Relaxed structures: AlSiCN

In AlSiCN, one Si atom in 18 was replaced by V, Sn or Bi. All runs used one cell of 72 atoms, in which the atoms and the lattice relaxed.

V substituting for Si in AlSiCN (P3m1), 1 in 18, spin-polarized, relaxed in r2SCAN:
{"group": "R3m", "cell": {"a": 9.293, "c": 30.16}, "sites": [["Al", "9b", 0.2216, 0.4433, 0.4447], ["Al", "9b", 0.2217, 0.4434, 0.2772], ["Al", "9b", 0.2221, 0.1111, 0.9443], ["Al", "9b", 0.2222, 0.1111, 0.4444], ["Al", "9b", 0.2222, 0.1111, 0.2778], ["Al", "9b", 0.2222, 0.4444, 0.7777], ["C", "9b", 0.2175, 0.435, 0.3431], ["C", "9b", 0.222, 0.444, 0.5111], ["C", "9b", 0.2221, 0.111, 0.0109], ["C", "9b", 0.2222, 0.1111, 0.1775], ["C", "9b", 0.2222, 0.4444, 0.1776], ["C", "9b", 0.2222, 0.4444, 0.011], ["N", "3a", 0, 0, 0.0895], ["N", "3a", 0, 0, 0.2562], ["N", "3a", 0, 0, 0.4229], ["N", "3a", 0, 0, 0.5896], ["N", "3a", 0, 0, 0.7587], ["N", "3a", 0, 0, 0.9228], ["N", "18c", 0.0002, 0.3339, 0.5894], ["N", "18c", 0.0002, 0.3334, 0.0895], ["Si", "3a", 0, 0, 0.0295], ["Si", "3a", 0, 0, 0.1962], ["Si", "3a", 0, 0, 0.3629], ["Si", "3a", 0, 0, 0.5294], ["Si", "3a", 0, 0, 0.8627], ["Si", "18c", 0, 0.3335, 0.5295], ["Si", "18c", 0.0001, 0.3347, 0.6962], ["V", "3a", 0, 0, 0.6958]]}

V substituting for Si in AlSiCN (P3m1), 1 in 18, spin-polarized, relaxed in PBEsol:
{"group": "R3m", "cell": {"a": 9.302, "c": 30.179}, "sites": [["Al", "9b", 0.1097, 0.5549, 0.5554], ["Al", "9b", 0.1104, 0.5552, 0.7227], ["Al", "9b", 0.1111, 0.2221, 0.7223], ["Al", "9b", 0.1111, 0.2222, 0.3888], ["Al", "9b", 0.1111, 0.2222, 0.2222], ["Al", "9b", 0.1111, 0.2222, 0.5556], ["C", "9b", 0.1027, 0.5514, 0.6567], ["C", "9b", 0.1107, 0.5553, 0.489], ["C", "9b", 0.111, 0.222, 0.6558], ["C", "9b", 0.111, 0.5555, 0.8224], ["C", "9b", 0.1111, 0.2222, 0.4891], ["C", "9b", 0.1111, 0.2222, 0.3223], ["N", "3a", 0, 0, 0.0772], ["N", "3a", 0, 0, 0.2438], ["N", "3a", 0, 0, 0.4104], ["N", "3a", 0, 0, 0.5772], ["N", "3a", 0, 0, 0.7439], ["N", "3a", 0, 0, 0.9084], ["N", "18c", 0.0003, 0.3333, 0.2438], ["N", "18c", 0.0005, 0.3336, 0.4106], ["Si", "3a", 0, 0, 0.1373], ["Si", "3a", 0, 0, 0.3038], ["Si", "3a", 0, 0, 0.4705], ["Si", "3a", 0, 0, 0.6373], ["Si", "3a", 0, 0, 0.8041], ["Si", "18c", 0.0002, 0.3334, 0.4706], ["Si", "18c", 0.0014, 0.3337, 0.3038], ["V", "3a", 0, 0, 0.9708]]}

Sn substituting for Si in AlSiCN (P3m1), 1 in 18, relaxed in r2SCAN:
{"group": "R3m", "cell": {"a": 9.32, "c": 30.252}, "sites": [["Al", "9b", 0.22, 0.4399, 0.6096], ["Al", "9b", 0.2212, 0.4425, 0.7794], ["Al", "9b", 0.222, 0.111, 0.6112], ["Al", "9b", 0.2221, 0.4442, 0.1108], ["Al", "9b", 0.2222, 0.1111, 0.7778], ["Al", "9b", 0.2222, 0.1111, 0.2775], ["C", "9b", 0.2104, 0.4208, 0.6749], ["C", "9b", 0.2217, 0.4433, 0.8451], ["C", "9b", 0.2219, 0.4437, 0.0109], ["C", "9b", 0.222, 0.111, 0.6777], ["C", "9b", 0.2222, 0.4444, 0.5112], ["C", "9b", 0.2222, 0.1111, 0.5106], ["N", "3a", 0, 0, 0.0965], ["N", "3a", 0, 0, 0.2563], ["N", "3a", 0, 0, 0.4226], ["N", "3a", 0, 0, 0.5895], ["N", "3a", 0, 0, 0.7563], ["N", "3a", 0, 0, 0.9234], ["N", "18c", 0.0002, 0.3349, 0.9225], ["N", "18c", 0.0006, 0.3334, 0.7562], ["Si", "3a", 0, 0, 0.1964], ["Si", "3a", 0, 0, 0.3627], ["Si", "3a", 0, 0, 0.5293], ["Si", "3a", 0, 0, 0.6963], ["Si", "3a", 0, 0, 0.8631], ["Si", "18c", 0.0005, 0.3333, 0.1962], ["Si", "18c", 0.0041, 0.3347, 0.3627], ["Sn", "3a", 0, 0, 0.0277]]}

Sn substituting for Si in AlSiCN (P3m1), 1 in 18, relaxed in PBEsol:
{"group": "R3m", "cell": {"a": 9.329, "c": 30.278}, "sites": [["Al", "9b", 0.1067, 0.5534, 0.7237], ["Al", "9b", 0.1089, 0.5544, 0.5539], ["Al", "9b", 0.1109, 0.5555, 0.2225], ["Al", "9b", 0.111, 0.222, 0.3887], ["Al", "9b", 0.1111, 0.2222, 0.2221], ["Al", "9b", 0.1111, 0.2222, 0.7224], ["C", "9b", 0.0876, 0.5438, 0.6584], ["C", "9b", 0.11, 0.555, 0.4882], ["C", "9b", 0.1104, 0.5552, 0.3224], ["C", "9b", 0.111, 0.2219, 0.3223], ["C", "9b", 0.111, 0.5555, 0.8221], ["C", "9b", 0.1111, 0.2222, 0.4894], ["N", "3a", 0, 0, 0.0766], ["N", "3a", 0, 0, 0.2437], ["N", "3a", 0, 0, 0.4106], ["N", "3a", 0, 0, 0.5774], ["N", "3a", 0, 0, 0.7437], ["N", "3a", 0, 0, 0.9035], ["N", "18c", 0.0001, 0.3339, 0.5772], ["N", "18c", 0.0017, 0.3336, 0.4108], ["Si", "3a", 0, 0, 0.137], ["Si", "3a", 0, 0, 0.3038], ["Si", "3a", 0, 0, 0.4707], ["Si", "3a", 0, 0, 0.6374], ["Si", "3a", 0, 0, 0.8038], ["Si", "18c", 0, 0.3339, 0.1372], ["Si", "18c", 0.0012, 0.3374, 0.9706], ["Sn", "3a", 0, 0, 0.9723]]}

Sn substituting for Si in AlSiCN (P3m1), 1 in 18, relaxed in HSE06:
{"group": "R3m", "cell": {"a": 9.31, "c": 30.193}, "sites": [["Al", "9b", 0.22, 0.4399, 0.6096], ["Al", "9b", 0.2212, 0.4424, 0.7794], ["Al", "9b", 0.222, 0.111, 0.6112], ["Al", "9b", 0.2221, 0.4442, 0.1107], ["Al", "9b", 0.2222, 0.1111, 0.7778], ["Al", "9b", 0.2222, 0.1111, 0.2775], ["C", "9b", 0.2106, 0.4212, 0.675], ["C", "9b", 0.2217, 0.4433, 0.8452], ["C", "9b", 0.2219, 0.4437, 0.011], ["C", "9b", 0.222, 0.111, 0.6777], ["C", "9b", 0.2222, 0.1111, 0.5107], ["C", "9b", 0.2222, 0.4444, 0.5112], ["N", "3a", 0, 0, 0.0964], ["N", "3a", 0, 0, 0.2563], ["N", "3a", 0, 0, 0.4226], ["N", "3a", 0, 0, 0.5894], ["N", "3a", 0, 0, 0.7563], ["N", "3a", 0, 0, 0.9234], ["N", "18c", 0.0003, 0.335, 0.9225], ["N", "18c", 0.0006, 0.3334, 0.7561], ["Si", "3a", 0, 0, 0.1963], ["Si", "3a", 0, 0, 0.3627], ["Si", "3a", 0, 0, 0.5293], ["Si", "3a", 0, 0, 0.6963], ["Si", "3a", 0, 0, 0.8631], ["Si", "18c", 0.0005, 0.3334, 0.1962], ["Si", "18c", 0.0041, 0.3347, 0.3627], ["Sn", "3a", 0, 0, 0.0277]]}

Bi substituting for Si in AlSiCN (P3m1), 1 in 18, spin-polarized, relaxed in r2SCAN:
{"group": "R3m", "cell": {"a": 9.332, "c": 30.408}, "sites": [["Al", "9b", 0.2195, 0.439, 0.2752], ["Al", "9b", 0.2201, 0.4403, 0.4478], ["Al", "9b", 0.2215, 0.1108, 0.278], ["Al", "9b", 0.2219, 0.4437, 0.7773], ["Al", "9b", 0.2221, 0.111, 0.9438], ["Al", "9b", 0.2222, 0.4443, 0.111], ["Bi", "3a", 0, 0, 0.6966], ["C", "9b", 0.2058, 0.4116, 0.3393], ["C", "9b", 0.2206, 0.4412, 0.5128], ["C", "9b", 0.2217, 0.4434, 0.6774], ["C", "9b", 0.2217, 0.1109, 0.3444], ["C", "9b", 0.222, 0.444, 0.1777], ["C", "9b", 0.2221, 0.4443, 0.8437], ["N", "3a", 0, 0, 0.0891], ["N", "3a", 0, 0, 0.2559], ["N", "3a", 0, 0, 0.4229], ["N", "3a", 0, 0, 0.5895], ["N", "3a", 0, 0, 0.7716], ["N", "3a", 0, 0, 0.9229], ["N", "18c", 0, 0.3356, 0.589], ["N", "18c", 0.0017, 0.3339, 0.4225], ["Si", "3a", 0, 0, 0.0293], ["Si", "3a", 0, 0, 0.1959], ["Si", "3a", 0, 0, 0.363], ["Si", "3a", 0, 0, 0.5294], ["Si", "3a", 0, 0, 0.8627], ["Si", "18c", 0.0007, 0.3336, 0.8631], ["Si", "18c", 0.0052, 0.3349, 0.0292]]}

Bi substituting for Si in AlSiCN (P3m1), 1 in 18, spin-polarized, relaxed in PBEsol:
{"group": "R3m", "cell": {"a": 9.341, "c": 30.427}, "sites": [["Al", "9b", 0.1057, 0.5529, 0.7248], ["Al", "9b", 0.1064, 0.5532, 0.5522], ["Al", "9b", 0.1105, 0.5553, 0.2226], ["Al", "9b", 0.1107, 0.2214, 0.3885], ["Al", "9b", 0.1109, 0.5555, 0.8889], ["Al", "9b", 0.111, 0.222, 0.7228], ["Bi", "3a", 0, 0, 0.97], ["C", "9b", 0.0782, 0.5391, 0.6606], ["C", "9b", 0.1079, 0.554, 0.4872], ["C", "9b", 0.1101, 0.5551, 0.3226], ["C", "9b", 0.1107, 0.5553, 0.8223], ["C", "9b", 0.1108, 0.2216, 0.3222], ["C", "9b", 0.111, 0.5555, 0.1563], ["N", "3a", 0, 0, 0.0772], ["N", "3a", 0, 0, 0.2437], ["N", "3a", 0, 0, 0.4108], ["N", "3a", 0, 0, 0.5776], ["N", "3a", 0, 0, 0.7439], ["N", "3a", 0, 0, 0.8953], ["N", "18c", 0.0006, 0.3349, 0.5775], ["N", "18c", 0.0024, 0.3334, 0.4111], ["Si", "3a", 0, 0, 0.1374], ["Si", "3a", 0, 0, 0.3036], ["Si", "3a", 0, 0, 0.4708], ["Si", "3a", 0, 0, 0.6375], ["Si", "3a", 0, 0, 0.8042], ["Si", "18c", 0.0003, 0.3341, 0.137], ["Si", "18c", 0.0013, 0.3384, 0.9708]]}

Bi substituting for Si in AlSiCN (P3m1), 1 in 18, spin-polarized, relaxed in HSE06:
{"group": "R3m", "cell": {"a": 9.319, "c": 30.353}, "sites": [["Al", "9b", 0.2196, 0.4392, 0.6084], ["Al", "9b", 0.2201, 0.4402, 0.7812], ["Al", "9b", 0.2214, 0.1107, 0.6114], ["Al", "9b", 0.2219, 0.4437, 0.1106], ["Al", "9b", 0.222, 0.111, 0.277], ["Al", "9b", 0.2221, 0.4443, 0.4443], ["Bi", "3a", 0, 0, 0.0301], ["C", "9b", 0.2065, 0.4129, 0.6727], ["C", "9b", 0.2205, 0.4411, 0.8463], ["C", "9b", 0.2217, 0.1108, 0.6778], ["C", "9b", 0.2217, 0.4434, 0.0108], ["C", "9b", 0.222, 0.444, 0.511], ["C", "9b", 0.2221, 0.4443, 0.1771], ["N", "3a", 0, 0, 0.1052], ["N", "3a", 0, 0, 0.2561], ["N", "3a", 0, 0, 0.4223], ["N", "3a", 0, 0, 0.5892], ["N", "3a", 0, 0, 0.7562], ["N", "3a", 0, 0, 0.9227], ["N", "18c", 0.0017, 0.334, 0.7558], ["N", "18c", 0.0023, 0.3334, 0.2556], ["Si", "3a", 0, 0, 0.1959], ["Si", "3a", 0, 0, 0.3626], ["Si", "3a", 0, 0, 0.5292], ["Si", "3a", 0, 0, 0.6964], ["Si", "3a", 0, 0, 0.8627], ["Si", "18c", 0.0007, 0.3337, 0.1964], ["Si", "18c", 0.0051, 0.3348, 0.3625]]}
